Relaxed structures: AuCuAl4

Films of AuCuAl4 with (100) faces were cut to different thicknesses. Each has the bulk's composition, and bare surfaces. The in-plane lattice was held at the bulk's, and all atoms relaxed.

The (100) surface of AuCuAl4 (I422), 6.2 Å film, relaxed in PBEsol (GPAW):
12
Lattice="6.1528 0 0 0 5.0668 0 0 0 17.9589" pbc="T T F"
Al 5.147 1.581 6.802
Al 1.005 3.486 6.802
Au 3.076 0 7.039
Cu 3.076 2.533 7.703
Al 1.127 1.095 8.346
Al 5.026 3.972 8.346
Al 4.203 1.438 9.613
Al 1.95 3.629 9.613
Cu 0 0 10.256
Au 0 2.533 10.92
Al 2.071 0.953 11.157
Al 4.082 4.114 11.157
